Relaxed structures from a DFT study of Pb on Zr's site in ZrO2 (Pca21)

They can include metastable forms and reference structures, such as a clean host or a free molecule. Learned potentials proposed many of the starting structures, and made any amorphous part.

A periodic cell (O64PbZr31), relaxed in r2SCAN:
96
Lattice="10.5722 0 0 5.2861 -10.1442 0 5.2861 0 -10.1948" pbc="T T T"
Pb 10.736 -8.928 -10.162
O 14.648 -9.957 -8.916
O 19.906 -9.973 -8.915
O 11.989 -5.264 -8.921
O 17.276 -5.26 -8.911
O 9.342 -4.874 -8.918
O 14.637 -4.88 -8.918
O 6.728 -0.208 -8.888
O 11.996 -0.189 -8.919
O 16.571 -7.951 -8.372
O 8.641 -7.26 -8.37
O 13.93 -7.261 -8.373
O 5.989 -2.892 -8.361
O 11.283 -2.885 -8.378
O 8.638 -2.186 -8.364
O 13.923 -2.188 -8.364
O 11.296 -7.946 -8.257
Zr 18.335 -8.957 -7.651
Zr 15.698 -6.254 -7.65
Zr 7.765 -3.885 -7.651
Zr 10.417 -1.189 -7.653
Zr 13.079 -8.96 -7.629
Zr 10.397 -6.236 -7.637
Zr 13.05 -3.888 -7.649
Zr 5.132 -1.196 -7.635
O 9.149 -9.955 -6.371
O 14.441 -9.963 -6.364
O 6.506 -5.262 -6.367
O 11.789 -5.257 -6.365
O 9.145 -4.879 -6.364
O 14.433 -4.884 -6.371
O 6.51 -0.196 -6.357
O 11.791 -0.187 -6.373
O 7.225 -7.958 -5.819
O 12.528 -7.969 -5.791
O 15.154 -7.262 -5.826
O 9.866 -7.249 -5.806
O 7.22 -2.884 -5.824
O 12.507 -2.881 -5.823
O 4.58 -2.189 -5.817
O 9.868 -2.192 -5.821
Zr 10.737 -8.958 -5.107
Zr 16.021 -8.961 -5.103
Zr 8.093 -6.261 -5.098
Zr 13.379 -6.255 -5.099
Zr 5.449 -3.891 -5.105
Zr 10.736 -3.886 -5.093
Zr 8.092 -1.189 -5.098
Zr 13.378 -1.182 -5.106
O 9.355 -9.956 -3.825
O 14.643 -9.959 -3.827
O 6.711 -5.261 -3.824
O 12.002 -5.26 -3.816
O 9.355 -4.885 -3.818
O 14.643 -4.884 -3.824
O 6.711 -0.192 -3.818
O 11.997 -0.191 -3.829
O 5.995 -7.958 -3.274
O 11.274 -7.958 -3.272
O 8.636 -7.26 -3.272
O 13.93 -7.264 -3.278
O 5.994 -2.886 -3.278
O 11.279 -2.886 -3.267
O 3.346 -2.187 -3.271
O 8.638 -2.196 -3.279
Zr 7.773 -8.969 -2.566
Zr 13.048 -8.961 -2.561
Zr 5.132 -6.252 -2.569
Zr 10.411 -6.259 -2.553
Zr 7.766 -3.892 -2.556
Zr 5.127 -1.183 -2.558
Zr 10.405 -1.184 -2.556
Zr 13.056 -3.886 -2.549
O 9.154 -9.956 -1.274
O 14.383 -9.999 -1.301
O 6.507 -5.255 -1.281
O 11.788 -5.261 -1.27
O 3.861 -4.887 -1.276
O 9.15 -4.879 -1.273
O 1.245 -0.218 -1.287
O 6.489 -0.191 -1.27
O 12.513 -7.96 -0.724
O 7.26 -7.939 -0.748
O 9.873 -7.254 -0.723
O 4.57 -7.197 -0.723
O 1.942 -2.895 -0.71
O 7.217 -2.893 -0.73
O 4.58 -2.194 -0.728
O 9.866 -2.193 -0.722
Zr 10.734 -8.961 -0.008
Zr 13.358 -6.253 0.001
Zr 8.102 -6.239 -0.004
Zr 5.442 -3.899 -0.013
Zr 10.733 -3.884 -0.007
Zr 2.82 -1.19 -0.008
Zr 8.074 -1.198 -0.01

A periodic cell (O64PbZr31, charge +2), relaxed in r2SCAN:
96
Lattice="10.5722 0 0 5.2861 -10.1442 0 5.2861 0 -10.1948" pbc="T T T"
Zr 13.438 -6.092 -10.166
Zr 16.003 -3.822 -10.186
Zr 13.305 -1.217 -10.178
Zr 18.504 -6.197 -10.112
Pb 10.646 -9.193 -10.021
O 14.651 -9.953 -8.917
O 11.966 -5.268 -8.914
O 17.245 -5.225 -8.884
O 9.313 -4.89 -8.913
O 14.63 -4.863 -8.902
O 6.734 -0.271 -8.86
O 11.969 -0.172 -8.909
O 19.835 -10.078 -8.812
O 8.727 -7.353 -8.542
O 16.606 -7.889 -8.439
O 13.922 -7.264 -8.41
O 11.265 -2.886 -8.397
O 8.642 -2.185 -8.374
O 11.293 -8.006 -8.286
O 5.977 -2.903 -8.324
O 13.901 -2.231 -8.349
Zr 10.398 -6.261 -7.65
Zr 13.083 -8.952 -7.617
Zr 18.315 -8.962 -7.636
Zr 15.672 -6.257 -7.622
Zr 7.773 -3.859 -7.618
Zr 13.018 -3.889 -7.616
Zr 5.114 -1.256 -7.552
Zr 10.406 -1.196 -7.64
O 14.428 -9.971 -6.358
O 6.496 -5.258 -6.369
O 9.14 -4.901 -6.369
O 14.411 -4.895 -6.355
O 11.776 -0.187 -6.368
O 9.121 -9.965 -6.333
O 11.768 -5.276 -6.347
O 6.496 -0.191 -6.34
O 7.192 -7.935 -5.889
O 9.83 -7.281 -5.872
O 12.513 -7.96 -5.799
O 15.124 -7.27 -5.837
O 7.206 -2.869 -5.816
O 12.478 -2.885 -5.82
O 4.549 -2.198 -5.78
O 9.845 -2.205 -5.814
Zr 10.722 -8.959 -5.112
Zr 16.004 -8.964 -5.112
Zr 8.091 -6.274 -5.119
Zr 13.358 -6.259 -5.075
Zr 5.446 -3.892 -5.116
Zr 10.724 -3.89 -5.082
Zr 8.08 -1.173 -5.085
Zr 13.351 -1.198 -5.092
O 6.706 -5.245 -3.853
O 9.339 -9.959 -3.816
O 14.638 -9.947 -3.81
O 12.002 -5.257 -3.788
O 9.338 -4.885 -3.815
O 14.632 -4.846 -3.817
O 6.691 -0.184 -3.812
O 11.977 -0.199 -3.826
O 6.061 -7.933 -3.374
O 11.292 -7.927 -3.293
O 8.658 -7.278 -3.322
O 5.998 -2.872 -3.292
O 14.002 -7.271 -3.24
O 11.286 -2.889 -3.238
O 3.325 -2.187 -3.244
O 8.643 -2.16 -3.247
Zr 5.213 -6.21 -2.681
Zr 7.783 -8.998 -2.642
Zr 13.035 -8.948 -2.576
Zr 10.394 -6.248 -2.558
Zr 7.76 -3.861 -2.57
Zr 5.119 -1.19 -2.564
Zr 10.398 -1.184 -2.553
Zr 13.058 -3.903 -2.518
O 9.122 -9.93 -1.263
O 6.533 -5.176 -1.323
O 3.88 -5.146 -1.251
O 9.17 -4.808 -1.265
O 1.258 -0.152 -1.277
O 6.467 -0.174 -1.261
O 14.374 -9.942 -1.247
O 11.737 -5.243 -1.24
O 7.064 -7.709 -0.872
O 12.547 -7.915 -0.76
O 5.584 -7.353 -0.799
O 9.74 -7.286 -0.762
O 4.556 -2.245 -0.764
O 1.959 -2.916 -0.684
O 7.211 -2.884 -0.723
O 9.885 -2.113 -0.68
Zr 10.722 -8.953 -0.008
Zr 5.432 -3.914 -0.005
Zr 2.844 -1.197 -0.006

A periodic cell (O64PbZr31, charge -2), relaxed in r2SCAN:
96
Lattice="10.5722 0 0 5.2861 -10.1442 0 5.2861 0 -10.1948" pbc="T T T"
Pb 10.681 -8.879 -10.167
Zr 16.027 -3.879 -10.191
Zr 13.346 -1.202 -10.184
O 14.641 -9.951 -8.924
O 11.98 -5.286 -8.935
O 17.272 -5.268 -8.908
O 9.329 -4.868 -8.935
O 14.647 -4.9 -8.925
O 11.94 -0.21 -8.935
O 19.765 -10.093 -8.801
O 6.787 -0.3 -8.799
O 16.585 -7.964 -8.359
O 8.675 -7.288 -8.407
O 13.948 -7.284 -8.397
O 11.291 -2.9 -8.375
O 13.945 -2.292 -8.382
O 8.667 -2.218 -8.36
O 5.984 -2.912 -8.339
O 11.353 -7.928 -8.028
Zr 18.338 -8.986 -7.671
Zr 15.699 -6.263 -7.667
Zr 7.761 -3.887 -7.663
Zr 13.05 -3.922 -7.657
Zr 10.403 -1.194 -7.68
Zr 13.065 -8.98 -7.616
Zr 10.386 -6.24 -7.632
Zr 5.127 -1.187 -7.639
O 14.459 -9.976 -6.368
O 6.506 -5.268 -6.372
O 11.794 -5.272 -6.355
O 9.144 -4.877 -6.371
O 14.443 -4.892 -6.385
O 11.806 -0.199 -6.401
O 9.161 -9.933 -6.325
O 6.504 -0.205 -6.315
O 7.239 -7.956 -5.83
O 15.163 -7.258 -5.837
O 9.879 -7.228 -5.78
O 7.228 -2.881 -5.826
O 12.519 -2.891 -5.813
O 4.578 -2.19 -5.816
O 9.878 -2.193 -5.828
O 12.581 -8.015 -5.682
Zr 16.037 -8.965 -5.123
Zr 10.745 -8.948 -5.099
Zr 8.099 -6.264 -5.096
Zr 13.387 -6.259 -5.094
Zr 5.459 -3.886 -5.121
Zr 10.736 -3.881 -5.099
Zr 8.102 -1.184 -5.095
Zr 13.383 -1.175 -5.103
O 14.637 -4.863 -3.853
O 11.99 -0.163 -3.884
O 9.371 -9.96 -3.813
O 14.656 -9.94 -3.841
O 12 -5.255 -3.821
O 6.732 -5.229 -3.842
O 9.362 -4.877 -3.827
O 6.721 -0.199 -3.799
O 6 -7.933 -3.302
O 8.671 -7.262 -3.308
O 13.923 -7.242 -3.277
O 5.988 -2.872 -3.287
O 11.267 -2.873 -3.272
O 3.344 -2.165 -3.266
O 8.65 -2.208 -3.314
O 11.268 -7.963 -3.242
Zr 7.776 -8.971 -2.568
Zr 13.052 -8.958 -2.563
Zr 5.126 -6.22 -2.584
Zr 10.417 -6.249 -2.562
Zr 7.771 -3.879 -2.568
Zr 13.042 -3.856 -2.56
Zr 5.136 -1.166 -2.541
Zr 10.415 -1.159 -2.535
O 14.285 -10.128 -1.38
O 1.39 -0.356 -1.393
O 9.189 -9.901 -1.27
O 6.517 -5.213 -1.301
O 11.807 -5.249 -1.285
O 9.16 -4.86 -1.29
O 3.863 -4.713 -1.305
O 6.465 -0.165 -1.264
O 7.387 -7.854 -0.869
O 4.522 -6.966 -0.814
O 12.557 -7.971 -0.708
O 9.953 -7.193 -0.707
O 1.948 -2.915 -0.668
O 7.209 -2.878 -0.75
O 9.881 -2.196 -0.71
O 4.599 -2.142 -0.701
Zr 10.729 -8.943 -0.012
Zr 8.115 -6.232 -0.023
Zr 13.378 -6.205 -0.043
Zr 5.433 -3.887 -0.025
Zr 2.807 -1.156 -0.019

A periodic cell (O64PbZr31, charge -1, atomic moments summing to 0.9 μB), relaxed in r2SCAN:
96
Lattice="10.5722 0 0 5.2861 -10.1442 0 5.2861 0 -10.1948" pbc="T T T"
Pb 10.717 -8.899 -10.163
O 14.646 -9.953 -8.925
O 19.828 -10.035 -8.857
O 11.984 -5.278 -8.931
O 17.273 -5.263 -8.912
O 9.332 -4.865 -8.929
O 14.642 -4.885 -8.923
O 11.968 -0.201 -8.93
O 6.763 -0.254 -8.845
O 16.578 -7.959 -8.363
O 8.659 -7.273 -8.389
O 13.939 -7.269 -8.383
O 11.287 -2.896 -8.376
O 8.653 -2.197 -8.36
O 13.933 -2.235 -8.369
O 5.988 -2.902 -8.349
O 11.322 -7.944 -8.12
Zr 18.337 -8.971 -7.665
Zr 15.7 -6.256 -7.66
Zr 7.766 -3.884 -7.659
Zr 13.05 -3.904 -7.656
Zr 10.411 -1.191 -7.671
Zr 13.078 -8.97 -7.624
Zr 10.39 -6.232 -7.638
Zr 5.134 -1.188 -7.64
O 14.457 -9.969 -6.37
O 9.16 -9.943 -6.352
O 6.509 -5.264 -6.373
O 11.796 -5.265 -6.361
O 9.148 -4.878 -6.371
O 14.441 -4.886 -6.38
O 11.804 -0.194 -6.391
O 6.514 -0.203 -6.338
O 7.237 -7.958 -5.823
O 15.162 -7.256 -5.83
O 9.878 -7.233 -5.787
O 7.229 -2.885 -5.823
O 12.518 -2.889 -5.815
O 4.583 -2.187 -5.816
O 9.877 -2.191 -5.826
O 12.563 -7.995 -5.729
Zr 10.746 -8.953 -5.109
Zr 16.033 -8.963 -5.117
Zr 8.099 -6.26 -5.1
Zr 13.387 -6.255 -5.096
Zr 5.459 -3.887 -5.116
Zr 10.738 -3.881 -5.098
Zr 8.101 -1.185 -5.099
Zr 13.383 -1.177 -5.109
O 11.994 -0.175 -3.863
O 9.365 -9.957 -3.824
O 14.651 -9.944 -3.839
O 12.002 -5.256 -3.82
O 6.723 -5.244 -3.837
O 9.36 -4.879 -3.826
O 14.642 -4.87 -3.842
O 6.717 -0.194 -3.812
O 11.27 -7.961 -3.255
O 5.999 -7.945 -3.287
O 8.652 -7.255 -3.285
O 13.927 -7.245 -3.269
O 5.992 -2.879 -3.283
O 11.275 -2.879 -3.268
O 3.347 -2.171 -3.266
O 8.646 -2.197 -3.297
Zr 7.777 -8.971 -2.571
Zr 13.052 -8.959 -2.565
Zr 10.416 -6.251 -2.561
Zr 5.135 -6.233 -2.582
Zr 7.772 -3.883 -2.567
Zr 13.051 -3.869 -2.556
Zr 5.137 -1.172 -2.553
Zr 10.412 -1.165 -2.546
O 14.336 -10.064 -1.345
O 9.18 -9.926 -1.278
O 11.801 -5.255 -1.28
O 6.519 -5.23 -1.297
O 9.16 -4.865 -1.284
O 3.866 -4.802 -1.295
O 1.333 -0.295 -1.347
O 6.482 -0.176 -1.271
O 7.34 -7.897 -0.807
O 4.556 -7.054 -0.76
O 12.542 -7.965 -0.712
O 9.919 -7.219 -0.713
O 1.952 -2.909 -0.687
O 7.215 -2.885 -0.742
O 4.593 -2.167 -0.716
O 9.876 -2.192 -0.715
Zr 10.734 -8.952 -0.014
Zr 8.112 -6.231 -0.017
Zr 13.367 -6.224 -0.022
Zr 5.439 -3.895 -0.021
Zr 10.74 -3.879 -0.004
Zr 2.816 -1.167 -0.019
Zr 8.068 -1.199 -0.004

A periodic cell (O64PbZr31, charge +1, atomic moments summing to 0.9 μB), relaxed in r2SCAN:
96
Lattice="10.5722 0 0 5.2861 -10.1442 0 5.2861 0 -10.1948" pbc="T T T"
Zr 13.436 -6.093 -10.166
Zr 16.006 -3.828 -10.182
Zr 13.296 -1.212 -10.179
Zr 18.515 -6.203 -10.109
Pb 10.591 -9.127 -10.031
O 14.633 -9.95 -8.927
O 11.972 -5.26 -8.918
O 17.25 -5.237 -8.881
O 9.314 -4.885 -8.918
O 14.64 -4.877 -8.901
O 11.931 -0.184 -8.922
O 19.762 -10.113 -8.775
O 6.742 -0.275 -8.835
O 8.723 -7.341 -8.506
O 16.605 -7.898 -8.431
O 13.929 -7.27 -8.418
O 11.271 -2.887 -8.399
O 13.915 -2.275 -8.365
O 8.647 -2.194 -8.379
O 5.98 -2.907 -8.322
O 11.32 -7.967 -8.137
Zr 10.392 -1.198 -7.659
Zr 13.064 -8.955 -7.611
Zr 18.309 -8.98 -7.646
Zr 10.397 -6.251 -7.628
Zr 15.673 -6.263 -7.623
Zr 7.776 -3.859 -7.626
Zr 13.023 -3.894 -7.612
Zr 5.112 -1.24 -7.576
O 14.436 -9.975 -6.369
O 6.496 -5.26 -6.371
O 9.136 -4.894 -6.362
O 14.415 -4.9 -6.356
O 11.785 -0.198 -6.387
O 9.132 -9.951 -6.316
O 11.773 -5.279 -6.332
O 6.493 -0.198 -6.33
O 7.202 -7.942 -5.884
O 9.845 -7.262 -5.828
O 15.133 -7.267 -5.835
O 7.208 -2.871 -5.822
O 12.483 -2.889 -5.813
O 4.55 -2.198 -5.798
O 9.852 -2.209 -5.826
O 12.549 -7.992 -5.721
Zr 10.726 -8.958 -5.104
Zr 16.008 -8.973 -5.127
Zr 8.096 -6.281 -5.114
Zr 13.365 -6.262 -5.061
Zr 5.446 -3.886 -5.126
Zr 10.725 -3.884 -5.072
Zr 8.085 -1.173 -5.093
Zr 13.359 -1.198 -5.097
O 6.712 -5.238 -3.862
O 11.973 -0.195 -3.86
O 9.338 -9.965 -3.809
O 14.641 -9.94 -3.831
O 12.003 -5.263 -3.778
O 9.341 -4.89 -3.813
O 14.632 -4.834 -3.819
O 6.694 -0.196 -3.809
O 6.049 -7.938 -3.379
O 11.276 -7.938 -3.265
O 8.65 -7.283 -3.314
O 5.998 -2.864 -3.309
O 8.657 -2.176 -3.29
O 14.005 -7.261 -3.224
O 11.285 -2.897 -3.23
O 3.32 -2.188 -3.249
Zr 5.227 -6.199 -2.689
Zr 7.765 -9.016 -2.643
Zr 13.034 -8.957 -2.584
Zr 10.389 -6.253 -2.556
Zr 7.768 -3.852 -2.581
Zr 5.117 -1.19 -2.561
Zr 13.057 -3.902 -2.512
Zr 10.396 -1.174 -2.544
O 14.29 -10.063 -1.329
O 9.117 -9.909 -1.259
O 3.883 -5.145 -1.251
O 6.537 -5.107 -1.346
O 9.166 -4.806 -1.264
O 1.304 -0.226 -1.326
O 6.43 -0.16 -1.263
O 11.741 -5.258 -1.235
O 7.081 -7.666 -0.922
O 9.763 -7.267 -0.751
O 5.646 -7.212 -0.818
O 4.543 -2.237 -0.768
O 12.584 -7.935 -0.741
O 1.97 -2.942 -0.668
O 7.199 -2.855 -0.747
O 9.889 -2.136 -0.682
Zr 10.709 -8.953 -0.011
Zr 5.427 -3.899 -0.008
Zr 2.807 -1.175 -0.014

A periodic cell (O64PbZr31, charge +2), relaxed in r2SCAN:
96
Lattice="10.5722 0 0 5.2861 -10.1442 0 5.2861 0 -10.1948" pbc="T T T"
Zr 16.097 -9.126 -10.179
Zr 18.654 -6.274 -10.193
Zr 10.712 -3.895 -10.188
Zr 13.375 -1.265 -10.19
Pb 10.631 -8.999 -10.145
Zr 13.354 -6.039 -10.012
O 14.641 -9.957 -8.912
O 19.889 -10.015 -8.873
O 17.307 -5.271 -8.913
O 9.353 -4.905 -8.913
O 14.668 -4.857 -8.896
O 6.716 -0.203 -8.891
O 11.998 -0.213 -8.913
O 11.984 -5.154 -8.837
O 11.462 -7.797 -8.575
O 16.598 -7.957 -8.42
O 8.702 -7.325 -8.43
O 6.011 -2.903 -8.373
O 11.283 -2.85 -8.362
O 8.642 -2.191 -8.382
O 13.974 -7.221 -8.328
O 13.937 -2.192 -8.339
Zr 13.1 -8.958 -7.649
Zr 18.342 -8.968 -7.626
Zr 15.738 -6.277 -7.625
Zr 10.414 -6.24 -7.642
Zr 7.777 -3.885 -7.64
Zr 13.061 -3.831 -7.564
Zr 5.159 -1.226 -7.611
Zr 10.408 -1.198 -7.619
O 9.161 -9.97 -6.361
O 6.526 -5.263 -6.356
O 9.159 -4.887 -6.367
O 14.45 -4.896 -6.357
O 6.52 -0.173 -6.366
O 11.794 -0.186 -6.363
O 14.44 -9.952 -6.348
O 11.788 -5.256 -6.339
O 12.492 -7.935 -5.888
O 9.864 -7.294 -5.91
O 7.22 -7.961 -5.83
O 15.177 -7.272 -5.806
O 7.219 -2.873 -5.826
O 12.498 -2.885 -5.787
O 4.586 -2.218 -5.814
O 9.862 -2.195 -5.815
Zr 10.751 -8.955 -5.12
Zr 16.027 -8.971 -5.074
Zr 8.108 -6.269 -5.12
Zr 13.39 -6.267 -5.114
Zr 5.466 -3.913 -5.09
Zr 10.73 -3.885 -5.091
Zr 8.101 -1.194 -5.085
Zr 13.398 -1.196 -5.115
O 9.381 -9.996 -3.849
O 14.667 -9.98 -3.801
O 6.735 -5.293 -3.805
O 12.002 -5.279 -3.811
O 9.363 -4.897 -3.822
O 14.646 -4.899 -3.821
O 6.723 -0.194 -3.816
O 12.012 -0.24 -3.828
O 8.74 -7.314 -3.393
O 11.31 -7.949 -3.313
O 13.966 -7.309 -3.318
O 3.373 -2.213 -3.279
O 8.662 -2.216 -3.255
O 6.091 -7.97 -3.221
O 6.025 -2.936 -3.25
O 11.281 -2.906 -3.247
Zr 7.886 -9.032 -2.682
Zr 13.056 -8.972 -2.566
Zr 5.141 -6.271 -2.585
Zr 10.441 -6.233 -2.628
Zr 13.072 -3.897 -2.557
Zr 5.151 -1.233 -2.569
Zr 7.788 -3.922 -2.541
Zr 10.424 -1.199 -2.541
O 9.214 -10.041 -1.312
O 14.374 -10.014 -1.273
O 11.773 -5.297 -1.258
O 3.856 -4.92 -1.268
O 9.185 -4.934 -1.254
O 6.543 -0.278 -1.264
O 1.287 -0.013 -1.28
O 6.512 -5.342 -1.216
O 8.13 -7.827 -0.853
O 12.372 -7.928 -0.776
O 9.587 -7.475 -0.789
O 4.578 -7.273 -0.78
O 7.258 -2.979 -0.692
O 1.939 -2.862 -0.748
O 4.594 -2.218 -0.722
O 9.9 -2.178 -0.703
Zr 10.771 -3.885 -0.007
Zr 2.827 -1.191 -0.003

A periodic cell (O128PbZr63), relaxed in r2SCAN:
192
Lattice="0 10.1442 10.1948 0 10.1442 -10.1948 -10.5722 10.1442 0" pbc="T T T"
O -1.241 10.31 -8.908
O -3.869 15.034 -8.908
O -6.505 15.402 -8.915
O -9.124 20.079 -8.88
O -1.935 13.029 -8.367
O -7.218 18.094 -8.368
Zr -0.151 8.944 -7.632
Zr -2.812 11.333 -7.647
Zr -5.451 14.033 -7.647
Zr -8.09 16.395 -7.649
O -1.426 10.331 -6.37
O -4.074 15.031 -6.364
O -6.714 15.401 -6.365
O -9.351 20.095 -6.351
O -0.707 7.953 -5.816
O -3.354 12.334 -5.82
O -5.995 13.025 -5.823
O -0.712 13.038 -5.799
O -8.638 17.403 -5.822
O -3.357 17.41 -5.821
O -5.998 18.095 -5.819
O -8.618 22.467 -5.788
Zr -2.481 8.964 -5.1
Zr -5.125 11.328 -5.1
Zr -7.766 14.03 -5.101
Zr -2.486 14.031 -5.093
Zr -10.408 16.397 -5.104
Zr -5.128 16.401 -5.097
Zr -7.772 19.101 -5.093
Zr -10.409 21.476 -5.101
O -1.215 5.261 -3.824
O -3.859 9.957 -3.819
O -6.501 10.327 -3.822
O -1.215 10.333 -3.82
O -9.146 15.029 -3.822
O -3.863 15.027 -3.816
O -6.505 15.403 -3.816
O -1.217 15.4 -3.814
O -9.147 20.101 -3.811
O -3.861 20.099 -3.819
O -6.504 20.475 -3.815
O -9.145 25.174 -3.813
O -1.936 7.955 -3.272
O -4.578 12.332 -3.273
O -7.216 13.024 -3.279
O -1.941 13.028 -3.265
O -9.865 17.405 -3.275
O -4.581 17.405 -3.27
O -7.225 18.098 -3.27
O -1.936 18.089 -3.283
O -9.869 22.477 -3.267
O -7.222 23.175 -3.265
Zr -0.154 3.895 -2.572
Zr -2.803 6.256 -2.551
Zr -5.444 8.961 -2.553
Zr -0.161 8.961 -2.553
Zr -8.085 11.32 -2.569
Zr -2.803 11.327 -2.55
Zr -5.448 14.029 -2.551
Zr -8.094 16.401 -2.55
Zr -2.807 16.394 -2.555
Zr -5.453 19.104 -2.55
Zr -8.094 21.473 -2.55
Zr -0.163 14.03 -2.548
O -1.428 5.256 -1.271
O -4.067 9.955 -1.27
O -6.702 10.331 -1.274
O -1.427 10.329 -1.271
O -9.354 15.041 -1.277
O -4.071 15.025 -1.269
O -6.709 15.409 -1.269
O -1.43 15.401 -1.269
O -9.36 20.101 -1.267
O -4.092 20.102 -1.269
O -6.722 20.475 -1.266
O -9.358 25.172 -1.268
O -8.593 12.356 -0.751
O -0.724 2.952 -0.728
O -3.353 7.26 -0.723
O -5.992 7.952 -0.727
O -0.71 7.952 -0.724
O -3.351 12.331 -0.723
O -5.99 13.032 -0.721
O -0.711 13.026 -0.721
O -8.641 17.407 -0.722
O -3.358 17.397 -0.732
O -5.998 18.097 -0.72
O -0.712 18.089 -0.725
O -8.64 22.478 -0.722
O -3.351 22.477 -0.721
O -5.996 23.171 -0.722
O -8.63 27.542 -0.713
Zr -2.502 3.895 0.006
Zr -5.128 6.255 -0.001
Zr -7.753 8.955 -0.004
Zr -2.482 8.96 -0.004
Zr -5.123 11.328 -0.004
Pb -10.406 11.358 0.033
Zr -2.483 14.032 -0.002
Zr -7.757 14.054 0.002
Zr -10.415 16.397 -0.004
Zr -5.125 16.399 -0.005
Zr -7.772 19.104 -0.001
Zr -2.5 19.09 -0.008
Zr -10.412 21.471 -0.003
Zr -5.129 21.472 -0.002
Zr -7.77 24.175 -0.003
Zr -10.412 26.543 -0.003
O -1.231 5.273 1.283
O -3.858 9.957 1.279
O -6.494 10.329 1.284
O -1.216 10.33 1.277
O -9.151 15.026 1.28
O -3.861 15.031 1.28
O -6.503 15.407 1.282
O -1.218 15.404 1.279
O -9.147 20.101 1.28
O -3.863 20.101 1.28
O -6.504 20.475 1.281
O -9.145 25.169 1.28
O -4.579 7.264 1.824
O -1.939 7.958 1.827
O -4.577 12.335 1.825
O -7.216 13.027 1.824
O -1.935 13.027 1.825
O -9.866 17.404 1.826
O -4.574 17.41 1.82
O -7.223 18.098 1.829
O -1.933 18.104 1.831
O -9.865 22.477 1.826
O -4.578 22.482 1.824
O -7.222 23.17 1.825
O -9.867 27.539 1.835
O -9.848 12.347 1.943
Zr -2.809 6.263 2.55
Zr -5.444 8.958 2.549
Zr -0.163 8.96 2.543
Zr -2.805 11.328 2.543
Zr -5.446 14.032 2.548
Zr -0.162 14.032 2.543
Zr -8.094 16.402 2.549
Zr -2.804 16.402 2.547
Zr -5.448 19.105 2.545
Zr -8.092 21.471 2.545
Zr -0.178 3.912 2.565
Zr -8.064 11.33 2.572
O -1.433 5.265 3.837
O -4.069 9.959 3.828
O -6.705 10.325 3.839
O -1.427 10.331 3.823
O -9.357 15.034 3.836
O -4.07 15.032 3.828
O -6.713 15.404 3.83
O -1.427 15.403 3.826
O -9.357 20.101 3.824
O -4.072 20.104 3.829
O -6.714 20.474 3.827
O -9.356 25.17 3.827
O -0.709 7.954 4.372
O -3.352 12.333 4.373
O -5.994 13.024 4.372
O -0.708 13.027 4.371
O -8.64 17.407 4.375
O -3.35 17.409 4.373
O -5.993 18.097 4.373
O -8.637 22.477 4.373
Zr -2.482 8.962 5.091
Zr -5.124 11.327 5.098
Zr -7.765 14.036 5.103
Zr -2.482 14.031 5.092
Zr -10.413 16.404 5.103
Zr -5.122 16.4 5.096
Zr -7.767 19.102 5.09
Zr -10.413 21.471 5.089
O -1.216 10.329 6.366
O -3.857 15.028 6.378
O -6.5 15.405 6.379
O -9.147 20.098 6.367
O -4.584 12.335 6.921
O -1.931 13.025 6.914
O -9.863 17.402 6.926
O -4.576 17.406 6.922
O -7.221 18.098 6.922
O -9.863 22.478 6.919
Zr -0.169 8.956 7.637
Zr -2.809 11.33 7.638
Zr -5.449 14.032 7.645
Zr -8.089 16.401 7.649
O -1.481 10.28 8.891
O -4.074 15.031 8.929
O -6.713 15.402 8.927
O -9.327 20.07 8.905
